Relaxed structures: Co2Ni3Al2

Films of Co2Ni3Al2 with (100) faces were cut to different thicknesses. Each has the bulk's composition, and bare surfaces. Indices refer to the conventional cell of the ordered crystal (C2/m). The in-plane lattice was held at the bulk's, and all atoms relaxed.

The (100) surface of Co2Ni3Al2 (C2/m), 3.7 Å film, spin-polarized, relaxed in PBEsol:
7
Lattice="5.7477 0 0 0 3.6331 0 0 0 16.0429" pbc="T T F"
Al 4.239 1.817 6.577
Co 0.149 0 7.096
Ni 1.845 1.817 7.419
Ni 3.654 0 8.021
Ni 5.463 1.817 8.624
Co 1.411 0 8.947
Al 3.069 1.817 9.466

The (100) surface of Co2Ni3Al2 (C2/m), 7.5 Å film, spin-polarized, relaxed in PBEsol:
14
Lattice="5.7477 0 0 0 3.6331 0 0 0 19.7716" pbc="T T F"
Al 4.221 1.817 6.581
Co 0.202 0 7.059
Ni 1.883 1.817 7.43
Ni 3.632 0 8
Ni 5.458 1.817 8.639
Co 1.349 0 9.015
Al 3.081 1.817 9.539
Al 5.006 0 10.233
Co 0.991 1.817 10.757
Ni 2.629 0 11.133
Ni 4.456 1.817 11.772
Ni 0.457 0 12.342
Co 2.139 1.817 12.713
Al 3.867 0 13.19

The (100) surface of Co2Ni3Al2 (C2/m), 11.2 Å film, spin-polarized, relaxed in PBEsol:
21
Lattice="5.7477 0 0 0 3.6331 0 0 0 23.5004" pbc="T T F"
Al 4.232 1.817 6.571
Co 0.207 0 7.072
Ni 1.878 1.817 7.425
Ni 3.621 0 7.981
Ni 5.447 1.817 8.642
Co 1.35 0 9.034
Al 3.075 1.817 9.525
Al 4.995 0 10.22
Co 0.997 1.817 10.742
Ni 2.66 0 11.152
Ni 4.434 1.817 11.75
Ni 0.46 0 12.348
Co 2.123 1.817 12.759
Al 3.873 0 13.281
Al 0.045 1.817 13.976
Co 1.77 0 14.466
Ni 3.421 1.817 14.858
Ni 5.247 0 15.519
Ni 1.242 1.817 16.076
Co 2.913 0 16.429
Al 4.636 1.817 16.93
